Trigonal RbVF6 from first principles

This crystal was built from RbVCl6 (C2/m) by replacing Cl by F.

Method
Our DFT code relaxed the cell in PBEsol, with our DFT code's soft PAW datasets, plane waves to 420 eV, Gaussian smearing of 0.1 eV. A copy was also relaxed with the hybrid HSE06 (our DFT code) and r2SCAN (our DFT code).

Computing times, on virtual CPUs of a shared AMD EPYC server
Method | k-points | One run
PBEsol (our DFT code) | 6×6×5 | 33 s on 1 CPU
r2SCAN (our DFT code) | 6×6×5 | 26 s on 1 CPU
HSE06 (our DFT code) | 6×6×5 | 61 s on 2 CPUs
HSE06 (VASP) | 6×6×6 | not given
One run is the wall time to compute the 8-atom cell from scratch, at fixed geometry with those k-points, plus any analysis of its bands, orbitals and charges, which differs between methods. HSE06 (VASP) takes its exact exchange from every second k-point along each axis.

The cell's proportions changed by 93% as it relaxed.

Properties
Band gap (eV): PBEsol gives 3.15, HSE06 gives 5.12, r2SCAN gives 3.46
Formation energy (eV/atom): PBEsol gives −2.887, HSE06 gives −2.964, r2SCAN gives −3.099
Volume per atom (Å³): PBEsol gives 15.93, HSE06 gives 16.62, r2SCAN gives 15.53
Harmonic-mean hole mass (m_e): PBEsol gives 4.48, HSE06 gives 4.73, r2SCAN gives 4.30
Highest TO phonon at Γ (cm⁻¹): PBEsol gives 654, r2SCAN gives 671

In PBEsol the gap is indirect; the valence edge is mainly F p; the conduction edge is mainly V d and F p. Local-orbital LDA in the program CP2K disagrees on the volume per atom, giving 14.01 Å³.

Experiment
A sample of this composition has been made, with a cell that fits R-3 (quoted by Mazej et al., 2007).

Stability
At 0 K, PBEsol finds a vibration that is very soft or unstable.

Structure
data_RbVF6
_symmetry_space_group_name_H-M 'R-3m'
_symmetry_Int_Tables_number 166
_cell_length_a 7.65
_cell_length_b 7.65
_cell_length_c 7.544
_cell_angle_alpha 90
_cell_angle_beta 90
_cell_angle_gamma 120
loop_
_atom_site_label
_atom_site_fract_x
_atom_site_fract_y
_atom_site_fract_z
F1 0.2185 0.1093 0.362
V1 0 0 0.5
Rb1 0 0 0

V has 6 F at 1.78 Å.